Relaxed structures: PdPt3

The amount of Cd in PdPt3 was varied, by putting it in place of one Pd atom in cells of 36 and 16 atoms. In each cell the atoms and the lattice relaxed.

Cd substituting for Pd in PdPt3 (Pm-3m), 11.1% Cd, relaxed in PBE (VASP):
{"group": "R-3", "cell": {"a": 9.717, "c": 20.597}, "sites": [["Cd", "3a", 0, 0, 0], ["Pd", "6c", 0, 0, 0.3332], ["Pd", "18f", 0, 0.6655, 0.7771], ["Pt", "9e", 0, 0.5, 0], ["Pt", "18f", 0.0001, 0.8334, 0.2221], ["Pt", "18f", 0.0004, 0.832, 0.888], ["Pt", "18f", 0.0005, 0.1668, 0.4445], ["Pt", "18f", 0.0026, 0.502, 0.3335]]}

Cd substituting for Pd in PdPt3 (Pm-3m), 25% Cd, relaxed in PBE (VASP):
{"group": "Im-3m", "cell": {"a": 7.956}, "sites": [["Cd", "2a", 0, 0, 0], ["Pd", "6b", 0, 0, 0.5], ["Pt", "24h", 0, 0.2518, 0.2518]]}
